Relaxed structures: Au5CuBi4

Films of Au5CuBi4 with (110) faces were cut to different thicknesses. Each has the bulk's composition, and bare surfaces. The in-plane lattice was held at the bulk's, and all atoms relaxed.

Au5CuBi4 (I4), relaxed in r2SCAN:
{"group": "I4", "cell": {"a": 8.684, "c": 5.997}, "sites": [["Au", "2a", 0, 0, 0.4482], ["Au", "8c", 0.0731, 0.7599, 0.7461], ["Bi", "8c", 0.0561, 0.7023, 0.2296], ["Cu", "2a", 0, 0, 0.9986]]}

The (110) surface of Au5CuBi4 (I4), 6.1 Å film, relaxed in PBEsol:
10
Lattice="6.7636 -0.0001 0 -2.6182 5.3444 0 0 0 17.3715" pbc="T T F"
Bi -0.417 4.609 6.69
Au 0.207 1.773 6.886
Bi 2.803 2.866 7.432
Au 4.524 0.517 7.554
Cu -1.339 2.733 8.686
Au -2.471 5.043 8.686
Au 0.964 2.087 9.818
Bi 0.163 4.885 9.939
Au 5.236 0.923 10.485
Bi 3.378 3.155 10.681

The (110) surface of Au5CuBi4 (I4), 6.1 Å film, relaxed in r2SCAN (doubtful):
10
Lattice="6.8318 0.009 0 -2.6375 5.3837 0 0 0 17.3715" pbc="T T F"
Au 4.929 0.746 7.124
Au 0.582 1.954 7.122
Bi 3.145 3.027 7.055
Bi -0.125 4.763 7.055
Cu -1.346 2.748 8.686
Au -2.502 5.107 8.686
Au 4.93 0.747 10.25
Au 0.584 1.955 10.247
Bi 3.145 3.027 10.317
Bi -0.125 4.763 10.317

The (110) surface of Au5CuBi4 (I4), 12.1 Å film, relaxed in PBEsol:
20
Lattice="6.7636 -0.0001 0 -2.6182 5.3444 0 0 0 23.4452" pbc="T T F"
Bi -0.441 4.672 6.386
Au -0.017 1.939 6.827
Bi 2.657 2.822 7.465
Au 4.394 0.471 7.676
Au -2.397 5.039 8.382
Cu 5.379 2.696 8.818
Au 1.058 2.048 9.711
Bi 0.005 4.798 10.211
Au 5.324 0.719 10.501
Bi 3.582 3.254 10.821
Bi 0.688 1.836 12.624
Au -0.996 4.25 12.944
Bi 4.278 0.265 13.234
Au 3.187 3.091 13.734
Cu 0.027 0.074 14.627
Au 5.56 2.31 15.063
Au -0.229 4.833 15.77
Bi 1.596 2.302 15.981
Au 3.933 3.874 16.618
Bi 4.651 0.54 17.059

The (110) surface of Au5CuBi4 (I4), 12.1 Å film, relaxed in r2SCAN:
20
Lattice="6.8318 0.009 0 -2.6375 5.3837 0 0 0 23.4452" pbc="T T F"
Bi -0.408 4.723 6.275
Au -0.023 2.02 6.802
Bi 2.717 2.851 7.473
Au 4.449 0.465 7.609
Au -2.368 5.095 8.28
Cu 5.423 2.715 8.807
Au 1.061 2.063 9.71
Bi -0.049 4.801 10.251
Au 5.368 0.697 10.454
Bi 3.62 3.287 10.76
Bi 0.697 1.855 12.685
Au -0.965 4.27 12.991
Bi 4.387 0.299 13.194
Au 3.233 3.126 13.735
Cu 0.044 0.08 14.638
Au 5.576 2.311 15.165
Au -0.218 4.854 15.837
Bi 1.596 2.302 15.972
Au 3.931 3.957 16.643
Bi 4.668 0.535 17.17

The (110) surface of Au5CuBi4 (I4), 18.2 Å film, relaxed in PBEsol:
30
Lattice="6.7636 -0.0001 0 -2.6182 5.3444 0 0 0 29.5188" pbc="T T F"
Bi -0.507 4.668 6.421
Au -0.057 1.912 6.829
Bi 2.589 2.848 7.425
Au 4.34 0.495 7.683
Au -2.467 5.044 8.424
Cu 5.35 2.699 8.806
Au 1.048 2.088 9.736
Bi -0.02 4.84 10.115
Au 5.298 0.744 10.528
Bi 3.582 3.265 10.839
Bi 0.794 1.852 12.605
Au -1.04 4.369 12.877
Bi 4.249 0.215 13.214
Au 3.152 3.099 13.785
Au -1.133 2.313 14.759
Cu -2.607 5.321 14.759
Au -0.235 4.753 15.734
Bi 1.371 2.118 16.305
Au 3.949 3.5 16.642
Bi 4.814 0.508 16.914
Bi -0.629 4.515 18.679
Au 0.31 1.614 18.991
Bi 2.952 2.982 19.404
Au 4.471 0.452 19.782
Cu -1.266 2.772 20.713
Au 4.29 5.041 21.095
Au 1.094 2.219 21.836
Bi 0.308 5.044 22.094
Au 5.288 1.217 22.69
Bi 3.386 3.262 23.097

The (110) surface of Au5CuBi4 (I4), 18.2 Å film, relaxed in r2SCAN:
30
Lattice="6.8318 0.009 0 -2.6375 5.3837 0 0 0 29.5188" pbc="T T F"
Bi -0.483 4.72 6.245
Au -0.098 1.98 6.726
Bi 2.566 2.875 7.42
Au 4.368 0.504 7.56
Au -2.456 5.09 8.254
Cu 5.398 2.711 8.737
Au 1.078 2.107 9.748
Bi -0.087 4.842 10.081
Au 5.331 0.707 10.41
Bi 3.726 3.341 10.791
Bi 0.864 1.89 12.634
Au -1.011 4.415 12.871
Bi 4.335 0.232 13.128
Au 3.203 3.133 13.77
Au -1.135 2.317 14.759
Cu -2.622 5.353 14.759
Au -0.244 4.782 15.749
Bi 1.354 2.109 16.39
Au 3.962 3.514 16.648
Bi 4.809 0.484 16.885
Bi -0.729 4.497 18.728
Au 0.369 1.614 19.109
Bi 3.059 3.045 19.438
Au 4.507 0.448 19.77
Cu -1.256 2.789 20.782
Au 4.315 5.07 21.264
Au 1.119 2.25 21.958
Bi 0.35 5.127 22.099
Au 5.328 1.3 22.793
Bi 3.398 3.283 23.274
